Relaxed structures: Mn2Pd4SiGe

In Mn2Pd4SiGe, the spins of the Mn atoms were started parallel, alternating in sign from one plane of Mn to the next, or absent. Indices refer to the conventional cell of the ordered crystal (Amm2). The atoms, the lattice and the sizes of the moments relaxed in each state.

Mn2Pd4SiGe (Amm2), spins ferromagnetic, relaxed in PBEsol (VASP):
{"group": "Amm2", "cell": {"a": 7.179, "b": 3.179, "c": 10.135}, "sites": [["Ge", "2a", 0, 0, 0.2482], ["Mn", "2a", 0, 0, 0.5328], ["Mn", "2b", 0.5, 0, 0.4635], ["Pd", "4c", 0.209, 0, 0.87], ["Pd", "4c", 0.3036, 0, 0.1328], ["Si", "2b", 0.5, 0, 0.7498]]}

Mn2Pd4SiGe (Amm2), spins alternating (010) planes, relaxed in PBEsol (VASP):
{"group": "Amm2", "cell": {"a": 7.189, "b": 3.163, "c": 10.16}, "sites": [["Ge", "2a", 0, 0, 0.7513], ["Mn", "2a", 0, 0, 0.4682], ["Mn", "2b", 0.5, 0, 0.5353], ["Pd", "4c", 0.2111, 0, 0.1299], ["Pd", "4c", 0.3024, 0, 0.8673], ["Si", "2b", 0.5, 0, 0.2507]]}

Mn2Pd4SiGe (Amm2), spins alternating (100) planes, relaxed in PBEsol (VASP):
{"group": "Amm2", "cell": {"a": 7.209, "b": 3.119, "c": 10.245}, "sites": [["Ge", "2a", 0, 0, 0.7559], ["Mn", "2a", 0, 0, 0.467], ["Mn", "2b", 0.5, 0, 0.5366], ["Pd", "4c", 0.2067, 0, 0.1296], ["Pd", "4c", 0.3055, 0, 0.8676], ["Si", "2b", 0.5, 0, 0.2461]]}

Mn2Pd4SiGe (Amm2), spins alternating (110) planes, relaxed in PBEsol (VASP):
{"group": "Amm2", "cell": {"a": 7.224, "b": 3.091, "c": 10.311}, "sites": [["Ge", "2a", 0, 0, 0.2443], ["Mn", "2a", 0, 0, 0.5317], ["Mn", "2b", 0.5, 0, 0.4647], ["Pd", "4c", 0.2089, 0, 0.8703], ["Pd", "4c", 0.304, 0, 0.1326], ["Si", "2b", 0.5, 0, 0.7537]]}

Mn2Pd4SiGe (Amm2), no spin, relaxed in PBEsol (VASP):
{"group": "Amm2", "cell": {"a": 7.392, "b": 2.7, "c": 10.625}, "sites": [["Ge", "2a", 0, 0, 0.2251], ["Mn", "2a", 0, 0, 0.5375], ["Mn", "2b", 0.5, 0, 0.457], ["Pd", "4c", 0.1977, 0, 0.8767], ["Pd", "4c", 0.3123, 0, 0.1263], ["Si", "2b", 0.5, 0, 0.7745]]}
